Crystal record: Fe6InGa3Al2 (Cm)

Fe6InGa3Al2 was modelled from Mn3Ga2Al (Cmmm) by replacing 25% of the Ga by In in an ordered pattern, then replacing Mn by Fe.

Method
The geometry is from PBEsol (VASP, 500 eV cutoff) under symmetry constraints. Values from the machine-learned potential SevenNet-l3i5 and r2SCAN (GPAW) follow a separate relaxation.

Computing times, on virtual CPUs of a shared Intel Xeon server
Method | k-points | One run
PBEsol (VASP) | 6×6×5 | not given
r2SCAN (GPAW) | 6×6×5 | 12 min on 8 CPUs
MS0 (VASP) | 6×6×5 | not given
SevenNet-l3i5 | n/a | 1.1 s on 1 CPU
PBEsol+DMFT (w2dynamics) | 8×8×6 | not given
One run is the wall time to compute the 12-atom cell from scratch, at fixed geometry with those k-points, plus any analysis of its bands, orbitals and charges, which differs between methods. DMFT's k-points and times are for primitive cells, which can have fewer atoms, and one run covers its bands and all the iterations of its loop.

The density of states is a broadened average over interpolated bands, and can be 20% or more from the value at the Fermi level itself. The spins were started parallel, and another order may lie lower.

Structure
The crystal is monoclinic (Cm). Its primitive cell in POSCAR format:
Fe6InGa3Al2
1.0
3.8062 0.0017 3.6137
-3.8062 -0.0017 3.6137
1.9004 -5.543 0
Al Fe In Ga
2 6 1 3
Direct
0.5029 0.9971 0.0075
0.9948 0.5052 0.9998
0.9924 0.9981 0.0109
0.5019 0.5076 0.0109
0.1643 0.8244 0.3211
0.6756 0.3357 0.3211
0.3328 0.667 0.6681
0.833 0.1672 0.6681
0.3334 0.1666 0.6664
0.8327 0.6673 0.6686
0.6718 0.8282 0.3328
0.1645 0.3355 0.3246

Stability
At 0 K, SevenNet-l3i5 finds it unstable, with imaginary vibration at the zone centre (down to 81i cm⁻¹).

Properties
Property | Method and value
Formation energy (eV/atom) | PBEsol gives −0.070, SevenNet-l3i5 gives −0.111
Spin moment per atom (μB) | PBEsol gives 0.84, r2SCAN gives 1.24
Volume per atom (Å³) | PBEsol gives 12.71, SevenNet-l3i5 gives 13.17
Density of states within 0.4 eV of E_F (states/eV per atom) | PBEsol gives 1.05, r2SCAN gives 0.58

It has no band gap in PBEsol, and the states at the Fermi level are mainly Fe d. LDA in the program GPAW has no result, as it didn't converge within the allowed steps. Dynamical mean-field theory (PBEsol+DMFT in w2dynamics; U = 6.6 eV and J = 0.82 eV on Fe d) describes the paramagnet at 600 K. Such results depend on U and J. The paramagnet is a metal whose quasiparticles are damped, so its mass enhancement is rough. It has a mass enhancement of 4.3 and unscreened d moments of up to 1.6 μB.